Relaxed structures: TiNi2Al3

In TiNi2Al3, a fraction x of the Ni atoms was replaced by Co. Every composition used one cell of 12 atoms with 4 of these sites, and the atoms and the lattice relaxed.

TiNi2Al3 (P4/mmm), relaxed in OFR2 (VASP):
{"group": "P4/mmm", "cell": {"a": 2.846, "c": 9.66}, "sites": [["Al", "1d", 0.5, 0.5, 0.5], ["Al", "2h", 0.5, 0.5, 0.203], ["Ni", "2g", 0, 0, 0.3522], ["Ti", "1a", 0, 0, 0]]}

TiNi2Al3 (P4/mmm), relaxed in HISS (our DFT code):
{"group": "P4/mmm", "cell": {"a": 2.843, "c": 9.669}, "sites": [["Al", "1d", 0.5, 0.5, 0.5], ["Al", "2h", 0.5, 0.5, 0.2037], ["Ni", "2g", 0, 0, 0.3535], ["Ti", "1a", 0, 0, 0]]}

TiNi2Al3 (P4/mmm), relaxed in HSE06 (our DFT code):
{"group": "P4/mmm", "cell": {"a": 2.858, "c": 9.663}, "sites": [["Al", "1d", 0.5, 0.5, 0.5], ["Al", "2h", 0.5, 0.5, 0.203], ["Ni", "2g", 0, 0, 0.3529], ["Ti", "1a", 0, 0, 0]]}

Ti2CoNi3Al6 (I4mm), relaxed in PBEsol (our DFT code):
{"group": "I4mm", "cell": {"a": 4.008, "c": 19.397}, "sites": [["Al", "4b", 0, 0.5, 0.1017], ["Al", "4b", 0, 0.5, 0.2492], ["Al", "4b", 0, 0.5, 0.3991], ["Co", "2a", 0, 0, 0.1758], ["Ni", "2a", 0, 0, 0.3231], ["Ni", "2a", 0, 0, 0.6757], ["Ni", "2a", 0, 0, 0.8244], ["Ti", "2a", 0, 0, 0.0019], ["Ti", "2a", 0, 0, 0.4992]]}

TiCoNiAl3 (I4/mmm), spin-polarized, relaxed in PBEsol (our DFT code):
{"group": "I4/mmm", "cell": {"a": 3.991, "c": 19.463}, "sites": [["Al", "4d", 0, 0.5, 0.25], ["Al", "8g", 0, 0.5, 0.1016], ["Co", "4e", 0, 0, 0.1755], ["Ni", "4e", 0, 0, 0.3233], ["Ti", "2a", 0, 0, 0], ["Ti", "2b", 0, 0, 0.5]]}

Ti2Co3NiAl6 (I4mm), relaxed in PBEsol (our DFT code):
{"group": "I4mm", "cell": {"a": 3.97, "c": 19.521}, "sites": [["Al", "4b", 0, 0.5, 0.1027], ["Al", "4b", 0, 0.5, 0.2491], ["Al", "4b", 0, 0.5, 0.3984], ["Co", "2a", 0, 0, 0.1758], ["Co", "2a", 0, 0, 0.6763], ["Co", "2a", 0, 0, 0.8239], ["Ni", "2a", 0, 0, 0.3231], ["Ti", "2a", 0, 0, 0.5022], ["Ti", "2a", 0, 0, 0.9986]]}
